Computed properties of InGa2Te4 (Pm)

InGa2Te4 was derived from In3S4 (R-3m) by replacing 66.7% of the In by Ga in an ordered pattern, then replacing S by Te.

Method
Structure relaxed by r2SCAN+D3(BJ) in the program VASP. Relaxed separately: rev-vdW-DF2 (Quantum ESPRESSO).

Computing times, on virtual CPUs of a shared Intel Xeon server
Method | k-points | One run
r2SCAN+D3(BJ) (VASP) | 8×5×2 | not given
rev-vdW-DF2 (Quantum ESPRESSO) | 8×5×2 | 8.3 min on 16 CPUs
SCAN+rVV10 (VASP) | 8×5×2 | not given
One run is the wall time to compute the 14-atom cell from scratch, at fixed geometry with those k-points, plus any analysis of its bands, orbitals and charges, which differs between methods.

The density of states is a broadened average over interpolated bands, and can be 20% or more from the value at the Fermi level itself.

Properties
Formation energy (eV/atom): r2SCAN+D3(BJ) gives −0.312, rev-vdW-DF2 gives −0.243
Volume per atom (Å³): r2SCAN+D3(BJ) gives 29.80, rev-vdW-DF2 gives 30.18
Density of states within 0.4 eV of E_F (states/eV per atom): r2SCAN+D3(BJ) gives 0.17, rev-vdW-DF2 gives 0.22

It has no band gap in r2SCAN+D3(BJ), and the states at the Fermi level are mainly Te p and Ga s.

Structure
data_InGa2Te4
_symmetry_space_group_name_H-M 'Pm'
_symmetry_Int_Tables_number 6
_cell_length_a 7.441
_cell_length_b 4.077
_cell_length_c 13.794
_cell_angle_alpha 90
_cell_angle_beta 94.61
_cell_angle_gamma 90
loop_
_atom_site_label
_atom_site_fract_x
_atom_site_fract_y
_atom_site_fract_z
Te1 0.9257 0 0.6269
Te2 0.4265 0.5 0.6256
Te3 0.1914 0 0.3919
Te4 0.7138 0.5 0.3903
Te5 0.5758 0 0.0978
Te6 0.101 0.5 0.1225
Te7 0.2276 0 0.8691
Te8 0.7235 0.5 0.8699
In1 0.9249 0 0.9969
Ga1 0.4259 0.5 0.9755
Ga2 0.1199 0.5 0.7205
Ga3 0.6179 0 0.7198
Ga4 0.0166 0.5 0.3013
In2 0.5096 0 0.2919